Crystal record: CsHSb2MoO9 (P21/c)

CsHSb2MoO9 was modelled from CsHP2MoO9 (P21/c) by replacing P by Sb.

We optimised the atoms and lattice with plane-wave r2SCAN in our DFT code, keeping the symmetry. We then ran the hybrid DD-r2SCANH+SOC (our DFT code) on the result. For comparison we relaxed it with PBEsol (our DFT code).

Computing times, on virtual CPUs of a shared AMD EPYC server
Method | k-points | One run
r2SCAN (our DFT code) | 4×2×2 | 76 s on 4 CPUs
PBEsol (our DFT code) | 4×2×2 | 88 s on 2 CPUs
r2SCAN+rVV10 (VASP) | 4×2×2 | not given
mBEEF (VASP) | 4×2×2 | not given
HSE06 (our DFT code) | 3×2×2 | 1.7 min on 8 CPUs
DD-r2SCANH+SOC (our DFT code) | 2×1×1 | 2.2 min on 16 CPUs
One run is the wall time to compute the 56-atom cell from scratch, at fixed geometry with those k-points, plus any analysis of its bands, orbitals and charges, which differs between methods. One run of DD-r2SCANH+SOC (our DFT code) leaves out the run for its permittivity. Semilocal runs correct the energies, forces and stresses of HSE06 (our DFT code) for a coarse k-mesh, and a single run's time leaves them out.

An atom moved by 1.6 Å as the cell relaxed, so its bonds may not be those that it was built with. The cell's proportions changed by 28% as it relaxed. DD-r2SCANH is a dielectric-dependent global hybrid on r2SCAN, whose share of exact exchange is 1/ε∞. By the cell's electronic permittivity in PBEsol, 1/ε∞ is 28.7%.

The crystal is monoclinic, P21/c (No. 14), with a = 6.343 Å, b = 15.406 Å, c = 9.335 Å, β = 93.1°. Its sites are H 4e (0.534, 0.2377, 0.378); O 4e (0.317, 0.4683, 0.037), 4e (0.228, 0.5972, 0.206), 4e (0.414, 0.1956, 0.378), 4e (0.692, 0.3643, 0.099), 4e (0.434, 0.0223, 0.242), 4e (0.230, 0.7995, 0.121), 4e (0.015, 0.9555, 0.222), 4e (0.383, 0.3916, 0.335), 4e (0.750, 0.0361, 0.011); Sb 4e (0.541, 0.0863, 0.433), 4e (0.694, 0.4042, 0.296); Mo 4e (0.245, 0.4967, 0.314); Cs 4e (0.083, 0.2389, 0.122).

Method | Band gap (eV) | Formation energy (eV/atom) | Volume per atom (Å³) | Mean static permittivity
r2SCAN | 2.71 | −1.649 | 16.27 | n/a
DD-r2SCANH+SOC | 5.12 | n/a | n/a | n/a
PBEsol | 2.34 | −1.572 | 16.21 | 11.7

In r2SCAN the gap is nearly direct; the valence edge is mainly O p; the conduction edge is mainly Mo d and O p.

At 0 K, PBEsol finds no imaginary vibration at the zone centre.